Relaxed structures: Ta3TiC4

In Ta3TiC4, every Ti atom was replaced by Zr, Mo or Hf. Each began in the structure of Ta3TiC4, and the atoms and the lattice relaxed within its symmetry.

Ta3TiC4 (Pmmm), relaxed in r2SCAN (our DFT code):
{"group": "Pmmm", "cell": {"a": 3.133, "b": 4.436, "c": 6.265}, "sites": [["C", "1e", 0, 0.5, 0], ["C", "1g", 0, 0.5, 0.5], ["C", "2s", 0.5, 0, 0.2526], ["Ta", "1a", 0, 0, 0], ["Ta", "2t", 0.5, 0.5, 0.2545], ["Ti", "1c", 0, 0, 0.5]]}

Ta3TiC4 (Pmmm), relaxed in PBEsol (our DFT code):
{"group": "Pmmm", "cell": {"a": 3.116, "b": 4.412, "c": 6.23}, "sites": [["C", "1e", 0, 0.5, 0], ["C", "1g", 0, 0.5, 0.5], ["C", "2s", 0.5, 0, 0.2536], ["Ta", "1a", 0, 0, 0], ["Ta", "2t", 0.5, 0.5, 0.2541], ["Ti", "1c", 0, 0, 0.5]]}

Ta3TiC4 (Pmmm), relaxed in LDA (VASP):
{"group": "Pmmm", "cell": {"a": 3.103, "b": 4.394, "c": 6.204}, "sites": [["C", "1e", 0, 0.5, 0], ["C", "1g", 0, 0.5, 0.5], ["C", "2s", 0.5, 0, 0.254], ["Ta", "1a", 0, 0, 0], ["Ta", "2t", 0.5, 0.5, 0.2542], ["Ti", "1c", 0, 0, 0.5]]}

Ta3TiC4 (Pmmm), relaxed in SOGGA (VASP):
{"group": "Pmmm", "cell": {"a": 3.111, "b": 4.406, "c": 6.221}, "sites": [["C", "1e", 0, 0.5, 0], ["C", "1g", 0, 0.5, 0.5], ["C", "2s", 0.5, 0, 0.2539], ["Ta", "1a", 0, 0, 0], ["Ta", "2t", 0.5, 0.5, 0.2539], ["Ti", "1c", 0, 0, 0.5]]}

Ta3TiC4 (Pmmm), relaxed in r2SCAN+SOC (our DFT code):
{"group": "Pmmm", "cell": {"a": 3.132, "b": 4.435, "c": 6.263}, "sites": [["C", "1e", 0, 0.5, 0], ["C", "1g", 0, 0.5, 0.5], ["C", "2s", 0.5, 0, 0.2526], ["Ta", "1a", 0, 0, 0], ["Ta", "2t", 0.5, 0.5, 0.2544], ["Ti", "1c", 0, 0, 0.5]]}

Ta3TiC4 (Pmmm), relaxed in HSE06 (our DFT code):
{"group": "Pmmm", "cell": {"a": 3.12, "b": 4.43, "c": 6.234}, "sites": [["C", "1e", 0, 0.5, 0], ["C", "1g", 0, 0.5, 0.5], ["C", "2s", 0.5, 0, 0.2542], ["Ta", "1a", 0, 0, 0], ["Ta", "2t", 0.5, 0.5, 0.253], ["Ti", "1c", 0, 0, 0.5]]}

Ta3TiC4 (Pmmm), relaxed in WC (SIESTA):
{"group": "Pmmm", "cell": {"a": 3.124, "b": 4.422, "c": 6.246}, "sites": [["C", "1e", 0, 0.5, 0], ["C", "1g", 0, 0.5, 0.5], ["C", "2s", 0.5, 0, 0.2532], ["Ta", "1a", 0, 0, 0], ["Ta", "2t", 0.5, 0.5, 0.254], ["Ti", "1c", 0, 0, 0.5]]}

Ta3ZrC4 (Pmmm), relaxed in LDA (VASP):
{"group": "Pmmm", "cell": {"a": 3.158, "b": 4.477, "c": 6.333}, "sites": [["C", "1e", 0, 0.5, 0], ["C", "1g", 0, 0.5, 0.5], ["C", "2s", 0.5, 0, 0.2416], ["Ta", "1a", 0, 0, 0], ["Ta", "2t", 0.5, 0.5, 0.2473], ["Zr", "1c", 0, 0, 0.5]]}

Ta3ZrC4 (Pmmm), relaxed in SOGGA (VASP):
{"group": "Pmmm", "cell": {"a": 3.165, "b": 4.487, "c": 6.347}, "sites": [["C", "1e", 0, 0.5, 0], ["C", "1g", 0, 0.5, 0.5], ["C", "2s", 0.5, 0, 0.2416], ["Ta", "1a", 0, 0, 0], ["Ta", "2t", 0.5, 0.5, 0.2474], ["Zr", "1c", 0, 0, 0.5]]}

Ta3ZrC4 (Pmmm), relaxed in HSE06 (our DFT code):
{"group": "Pmmm", "cell": {"a": 3.177, "b": 4.515, "c": 6.36}, "sites": [["C", "1e", 0, 0.5, 0], ["C", "1g", 0, 0.5, 0.5], ["C", "2s", 0.5, 0, 0.2411], ["Ta", "1a", 0, 0, 0], ["Ta", "2t", 0.5, 0.5, 0.2479], ["Zr", "1c", 0, 0, 0.5]]}

Ta3MoC4 (Pmmm), unstable to distortion according to a learned potential, relaxed in PBEsol (our DFT code):
{"group": "Pmmm", "cell": {"a": 3.12, "b": 4.424, "c": 6.234}, "sites": [["C", "1e", 0, 0.5, 0], ["C", "1g", 0, 0.5, 0.5], ["C", "2s", 0.5, 0, 0.2493], ["Mo", "1c", 0, 0, 0.5], ["Ta", "1a", 0, 0, 0], ["Ta", "2t", 0.5, 0.5, 0.254]]}

Ta3MoC4 (Pmmm), unstable to distortion according to a learned potential, relaxed in LDA (VASP):
{"group": "Pmmm", "cell": {"a": 3.11, "b": 4.408, "c": 6.212}, "sites": [["C", "1e", 0, 0.5, 0], ["C", "1g", 0, 0.5, 0.5], ["C", "2s", 0.5, 0, 0.2497], ["Mo", "1c", 0, 0, 0.5], ["Ta", "1a", 0, 0, 0], ["Ta", "2t", 0.5, 0.5, 0.2537]]}

Ta3MoC4 (Pmmm), unstable to distortion according to a learned potential, relaxed in SOGGA (VASP):
{"group": "Pmmm", "cell": {"a": 3.116, "b": 4.417, "c": 6.225}, "sites": [["C", "1e", 0, 0.5, 0], ["C", "1g", 0, 0.5, 0.5], ["C", "2s", 0.5, 0, 0.2499], ["Mo", "1c", 0, 0, 0.5], ["Ta", "1a", 0, 0, 0], ["Ta", "2t", 0.5, 0.5, 0.2537]]}

Ta3MoC4 (Pmmm), unstable to distortion according to a learned potential, relaxed in r2SCAN+SOC (our DFT code):
{"group": "Pmmm", "cell": {"a": 3.135, "b": 4.449, "c": 6.268}, "sites": [["C", "1e", 0, 0.5, 0], ["C", "1g", 0, 0.5, 0.5], ["C", "2s", 0.5, 0, 0.2474], ["Mo", "1c", 0, 0, 0.5], ["Ta", "1a", 0, 0, 0], ["Ta", "2t", 0.5, 0.5, 0.2554]]}

Ta3MoC4 (Pmmm), unstable to distortion according to a learned potential, relaxed in HSE06 (our DFT code):
{"group": "Pmmm", "cell": {"a": 3.125, "b": 4.418, "c": 6.255}, "sites": [["C", "1e", 0, 0.5, 0], ["C", "1g", 0, 0.5, 0.5], ["C", "2s", 0.5, 0, 0.2485], ["Mo", "1c", 0, 0, 0.5], ["Ta", "1a", 0, 0, 0], ["Ta", "2t", 0.5, 0.5, 0.2533]]}

Ta3HfC4 (Pmmm), relaxed in r2SCAN (our DFT code):
{"group": "Pmmm", "cell": {"a": 3.179, "b": 4.504, "c": 6.368}, "sites": [["C", "1e", 0, 0.5, 0], ["C", "1g", 0, 0.5, 0.5], ["C", "2s", 0.5, 0, 0.2448], ["Hf", "1c", 0, 0, 0.5], ["Ta", "1a", 0, 0, 0], ["Ta", "2t", 0.5, 0.5, 0.2464]]}

Ta3HfC4 (Pmmm), relaxed in PBEsol (our DFT code):
{"group": "Pmmm", "cell": {"a": 3.161, "b": 4.48, "c": 6.334}, "sites": [["C", "1e", 0, 0.5, 0], ["C", "1g", 0, 0.5, 0.5], ["C", "2s", 0.5, 0, 0.2447], ["Hf", "1c", 0, 0, 0.5], ["Ta", "1a", 0, 0, 0], ["Ta", "2t", 0.5, 0.5, 0.2473]]}

Ta3HfC4 (Pmmm), relaxed in LDA (VASP):
{"group": "Pmmm", "cell": {"a": 3.148, "b": 4.462, "c": 6.307}, "sites": [["C", "1e", 0, 0.5, 0], ["C", "1g", 0, 0.5, 0.5], ["C", "2s", 0.5, 0, 0.2453], ["Hf", "1c", 0, 0, 0.5], ["Ta", "1a", 0, 0, 0], ["Ta", "2t", 0.5, 0.5, 0.2473]]}

Ta3HfC4 (Pmmm), relaxed in SOGGA (VASP):
{"group": "Pmmm", "cell": {"a": 3.156, "b": 4.472, "c": 6.324}, "sites": [["C", "1e", 0, 0.5, 0], ["C", "1g", 0, 0.5, 0.5], ["C", "2s", 0.5, 0, 0.2451], ["Hf", "1c", 0, 0, 0.5], ["Ta", "1a", 0, 0, 0], ["Ta", "2t", 0.5, 0.5, 0.2473]]}

Ta3HfC4 (Pmmm), relaxed in r2SCAN+SOC (our DFT code):
{"group": "Pmmm", "cell": {"a": 3.178, "b": 4.502, "c": 6.365}, "sites": [["C", "1e", 0, 0.5, 0], ["C", "1g", 0, 0.5, 0.5], ["C", "2s", 0.5, 0, 0.2448], ["Hf", "1c", 0, 0, 0.5], ["Ta", "1a", 0, 0, 0], ["Ta", "2t", 0.5, 0.5, 0.2463]]}

Ta3HfC4 (Pmmm), relaxed in HSE06 (our DFT code):
{"group": "Pmmm", "cell": {"a": 3.171, "b": 4.503, "c": 6.342}, "sites": [["C", "1e", 0, 0.5, 0], ["C", "1g", 0, 0.5, 0.5], ["C", "2s", 0.5, 0, 0.2437], ["Hf", "1c", 0, 0, 0.5], ["Ta", "1a", 0, 0, 0], ["Ta", "2t", 0.5, 0.5, 0.2477]]}

Ta3HfC4 (Pmmm), relaxed in WC (SIESTA):
{"group": "Pmmm", "cell": {"a": 3.168, "b": 4.491, "c": 6.348}, "sites": [["C", "1e", 0, 0.5, 0], ["C", "1g", 0, 0.5, 0.5], ["C", "2s", 0.5, 0, 0.2447], ["Hf", "1c", 0, 0, 0.5], ["Ta", "1a", 0, 0, 0], ["Ta", "2t", 0.5, 0.5, 0.247]]}

Ta3HfC4 (Pmmm), held on the lattice of Ta3TiC4, relaxed in r2SCAN (our DFT code):
{"group": "Pmmm", "cell": {"a": 3.133, "b": 4.436, "c": 6.265}, "sites": [["C", "1e", 0, 0.5, 0], ["C", "1g", 0, 0.5, 0.5], ["C", "2s", 0.5, 0, 0.2451], ["Hf", "1c", 0, 0, 0.5], ["Ta", "1a", 0, 0, 0], ["Ta", "2t", 0.5, 0.5, 0.2473]]}

Ta3HfC4 (Pmmm), held on the lattice of Ta3TiC4, relaxed in PBEsol (our DFT code):
{"group": "Pmmm", "cell": {"a": 3.116, "b": 4.412, "c": 6.23}, "sites": [["C", "1e", 0, 0.5, 0], ["C", "1g", 0, 0.5, 0.5], ["C", "2s", 0.5, 0, 0.2451], ["Hf", "1c", 0, 0, 0.5], ["Ta", "1a", 0, 0, 0], ["Ta", "2t", 0.5, 0.5, 0.2478]]}

Ta3HfC4 (Pmmm), held on the lattice of Ta3TiC4, relaxed in LDA (VASP):
{"group": "Pmmm", "cell": {"a": 3.103, "b": 4.394, "c": 6.204}, "sites": [["C", "1e", 0, 0.5, 0], ["C", "1g", 0, 0.5, 0.5], ["C", "2s", 0.5, 0, 0.2456], ["Hf", "1c", 0, 0, 0.5], ["Ta", "1a", 0, 0, 0], ["Ta", "2t", 0.5, 0.5, 0.2478]]}

Ta3HfC4 (Pmmm), held on the lattice of Ta3TiC4, relaxed in SOGGA (VASP):
{"group": "Pmmm", "cell": {"a": 3.111, "b": 4.406, "c": 6.221}, "sites": [["C", "1e", 0, 0.5, 0], ["C", "1g", 0, 0.5, 0.5], ["C", "2s", 0.5, 0, 0.2455], ["Hf", "1c", 0, 0, 0.5], ["Ta", "1a", 0, 0, 0], ["Ta", "2t", 0.5, 0.5, 0.2479]]}

Ta3HfC4 (Pmmm), held on the lattice of Ta3TiC4, relaxed in r2SCAN+SOC (our DFT code):
{"group": "Pmmm", "cell": {"a": 3.132, "b": 4.435, "c": 6.263}, "sites": [["C", "1e", 0, 0.5, 0], ["C", "1g", 0, 0.5, 0.5], ["C", "2s", 0.5, 0, 0.2452], ["Hf", "1c", 0, 0, 0.5], ["Ta", "1a", 0, 0, 0], ["Ta", "2t", 0.5, 0.5, 0.2473]]}

Ta3HfC4 (Pmmm), held on the lattice of Ta3TiC4, relaxed in HSE06 (our DFT code):
{"group": "Pmmm", "cell": {"a": 3.12, "b": 4.43, "c": 6.233}, "sites": [["C", "1e", 0, 0.5, 0], ["C", "1g", 0, 0.5, 0.5], ["C", "2s", 0.5, 0, 0.2442], ["Hf", "1c", 0, 0, 0.5], ["Ta", "1a", 0, 0, 0], ["Ta", "2t", 0.5, 0.5, 0.2483]]}
